Relaxed structures: Ag4AlGaB2S8

In Ag4AlGaB2S8, every Al atom was replaced by Sc or In. Each began in the structure of Ag4AlGaB2S8, and the atoms and the lattice relaxed within its symmetry.

Ag4AlGaB2S8 (C2), relaxed in PBEsol (VASP):
{"group": "C2", "cell": {"a": 7.758, "b": 9.662, "c": 7.758, "beta": 90.02}, "sites": [["Ag", "2a", 0, 0, 0], ["Ag", "2b", 0, 0.4998, 0.5], ["Ag", "4c", 0.247, 0.75, 0.2445], ["Al", "2a", 0, 0.5005, 0], ["B", "4c", 0.2496, 0.25, 0.2519], ["Ga", "2b", 0, 0.9995, 0.5], ["S", "4c", 0.0435, 0.1384, 0.2643], ["S", "4c", 0.0468, 0.6358, 0.7657], ["S", "4c", 0.2337, 0.3647, 0.0484], ["S", "4c", 0.2362, 0.8611, 0.5419]]}

Ag4ScGaB2S8 (C2), relaxed in PBEsol (VASP):
{"group": "C2", "cell": {"a": 7.706, "b": 10.084, "c": 7.724, "beta": 90.65}, "sites": [["Ag", "2a", 0, 0.9939, 0], ["Ag", "2b", 0, 0.5042, 0.5], ["Ag", "4c", 0.246, 0.7482, 0.2293], ["B", "4c", 0.2406, 0.2508, 0.2669], ["Ga", "2b", 0, 0.0008, 0.5], ["S", "4c", 0.0397, 0.3596, 0.2496], ["S", "4c", 0.0493, 0.8605, 0.732], ["S", "4c", 0.2365, 0.1389, 0.4698], ["S", "4c", 0.2477, 0.6414, 0.9367], ["Sc", "2a", 0, 0.5025, 0]]}

Ag4ScGaB2S8 (C2), relaxed in r2SCAN (VASP):
{"group": "C2", "cell": {"a": 7.867, "b": 9.997, "c": 7.888, "beta": 90.41}, "sites": [["Ag", "2a", 0, 0.9935, 0], ["Ag", "2b", 0, 0.5056, 0.5], ["Ag", "4c", 0.247, 0.7489, 0.2325], ["B", "4c", 0.2409, 0.2504, 0.2656], ["Ga", "2b", 0, 0.0001, 0.5], ["S", "4c", 0.0434, 0.3603, 0.2481], ["S", "4c", 0.0514, 0.861, 0.729], ["S", "4c", 0.2332, 0.1374, 0.4651], ["S", "4c", 0.2452, 0.6415, 0.9368], ["Sc", "2a", 0, 0.5018, 0]]}

Ag4InGaB2S8 (C2), relaxed in PBEsol (VASP):
{"group": "C2", "cell": {"a": 7.808, "b": 9.91, "c": 7.812, "beta": 90.02}, "sites": [["Ag", "2a", 0, 0.9931, 0], ["Ag", "2b", 0, 0.5074, 0.5], ["Ag", "4c", 0.2384, 0.7498, 0.2532], ["B", "4c", 0.2422, 0.2499, 0.2558], ["Ga", "2b", 0, 0.9984, 0.5], ["In", "2a", 0, 0.5014, 0], ["S", "4c", 0.0378, 0.3559, 0.2526], ["S", "4c", 0.052, 0.8619, 0.7343], ["S", "4c", 0.2352, 0.1351, 0.456], ["S", "4c", 0.2484, 0.1473, 0.0464]]}

Ag4InGaB2S8 (C2), relaxed in r2SCAN (VASP):
{"group": "C2", "cell": {"a": 7.957, "b": 9.819, "c": 7.967, "beta": 90.0}, "sites": [["Ag", "2a", 0, 0.9926, 0], ["Ag", "2b", 0, 0.5084, 0.5], ["Ag", "4c", 0.2388, 0.7499, 0.2544], ["B", "4c", 0.2417, 0.2498, 0.2558], ["Ga", "2b", 0, 0.9981, 0.5], ["In", "2a", 0, 0.5013, 0], ["S", "4c", 0.0405, 0.3569, 0.25], ["S", "4c", 0.0544, 0.8624, 0.7309], ["S", "4c", 0.2321, 0.1337, 0.4529], ["S", "4c", 0.2485, 0.6471, 0.9512]]}
